Relaxed structures: In2AsSb

Biaxial strain was applied to In2AsSb in the (100) plane. Positive strain is tensile. Indices refer to the conventional cell of the ordered crystal (P-4m2). On the cubic axes of the simpler crystal in which As and Sb aren't told apart, (100) is of the type {110}. The atoms and the rest of the lattice relaxed, so that the only stress is the imposed one.

In2AsSb (P-4m2), -0.75% biaxial strain in the (100) plane, relaxed in r2SCAN (VASP):
{"group": "Pmm2", "cell": {"a": 4.447, "b": 4.506, "c": 6.291}, "sites": [["As", "1a", 0, 0, 0.9989], ["In", "1b", 0, 0.5, 0.7681], ["In", "1c", 0.5, 0, 0.2343], ["Sb", "1d", 0.5, 0.5, 0.4987]]}

In2AsSb (P-4m2), -0.75% biaxial strain in the (100) plane, relaxed in PBE (VASP):
{"group": "Pmm2", "cell": {"a": 4.503, "b": 4.562, "c": 6.365}, "sites": [["As", "1a", 0, 0, 0.999], ["In", "1b", 0, 0.5, 0.7676], ["In", "1c", 0.5, 0, 0.2346], ["Sb", "1d", 0.5, 0.5, 0.4988]]}

In2AsSb (P-4m2), -0.75% biaxial strain in the (100) plane, relaxed in LDA (CP2K):
{"group": "Pmm2", "cell": {"a": 4.393, "b": 4.453, "c": 6.204}, "sites": [["As", "1a", 0, 0, 0.9988], ["In", "1b", 0, 0.5, 0.7676], ["In", "1c", 0.5, 0, 0.2349], ["Sb", "1d", 0.5, 0.5, 0.4987]]}

In2AsSb (P-4m2), -1.5% biaxial strain in the (100) plane, relaxed in r2SCAN (VASP):
{"group": "Pmm2", "cell": {"a": 4.413, "b": 4.531, "c": 6.243}, "sites": [["As", "1a", 0, 0, 0.9978], ["In", "1b", 0, 0.5, 0.7694], ["In", "1c", 0.5, 0, 0.2352], ["Sb", "1d", 0.5, 0.5, 0.4975]]}

In2AsSb (P-4m2), -1.5% biaxial strain in the (100) plane, relaxed in PBE (VASP):
{"group": "Pmm2", "cell": {"a": 4.469, "b": 4.586, "c": 6.317}, "sites": [["As", "1a", 0, 0, 0.9979], ["In", "1b", 0, 0.5, 0.7689], ["In", "1c", 0.5, 0, 0.2356], ["Sb", "1d", 0.5, 0.5, 0.4976]]}

In2AsSb (P-4m2), -1.5% biaxial strain in the (100) plane, relaxed in LDA (CP2K):
{"group": "Pmm2", "cell": {"a": 4.36, "b": 4.479, "c": 6.158}, "sites": [["As", "1a", 0, 0, 0.9976], ["In", "1b", 0, 0.5, 0.769], ["In", "1c", 0.5, 0, 0.2359], ["Sb", "1d", 0.5, 0.5, 0.4975]]}

In2AsSb (P-4m2), -2.25% biaxial strain in the (100) plane, relaxed in r2SCAN (VASP):
{"group": "Pmm2", "cell": {"a": 4.38, "b": 4.557, "c": 6.196}, "sites": [["As", "1a", 0, 0, 0.9966], ["In", "1b", 0, 0.5, 0.7708], ["In", "1c", 0.5, 0, 0.2363], ["Sb", "1d", 0.5, 0.5, 0.4963]]}

In2AsSb (P-4m2), -2.25% biaxial strain in the (100) plane, relaxed in PBE (VASP):
{"group": "Pmm2", "cell": {"a": 4.435, "b": 4.611, "c": 6.269}, "sites": [["As", "1a", 0, 0, 0.9968], ["In", "1b", 0, 0.5, 0.7702], ["In", "1c", 0.5, 0, 0.2366], ["Sb", "1d", 0.5, 0.5, 0.4964]]}

In2AsSb (P-4m2), -2.25% biaxial strain in the (100) plane, relaxed in LDA (CP2K):
{"group": "Pmm2", "cell": {"a": 4.327, "b": 4.506, "c": 6.111}, "sites": [["As", "1a", 0, 0, 0.9963], ["In", "1b", 0, 0.5, 0.7705], ["In", "1c", 0.5, 0, 0.2371], ["Sb", "1d", 0.5, 0.5, 0.4961]]}

In2AsSb (P-4m2), -2.25% biaxial strain in the (100) plane, other dimensions held, relaxed in r2SCAN (VASP):
{"group": "Pmm2", "cell": {"a": 4.38, "b": 4.481, "c": 6.196}, "sites": [["As", "1a", 0, 0, 0.9979], ["In", "1b", 0, 0.5, 0.7695], ["In", "1c", 0.5, 0, 0.2348], ["Sb", "1d", 0.5, 0.5, 0.4978]]}

In2AsSb (P-4m2), -2.25% biaxial strain in the (100) plane, other dimensions held, relaxed in PBE (VASP):
{"group": "Pmm2", "cell": {"a": 4.435, "b": 4.537, "c": 6.269}, "sites": [["As", "1a", 0, 0, 0.998], ["In", "1b", 0, 0.5, 0.769], ["In", "1c", 0.5, 0, 0.2352], ["Sb", "1d", 0.5, 0.5, 0.4978]]}
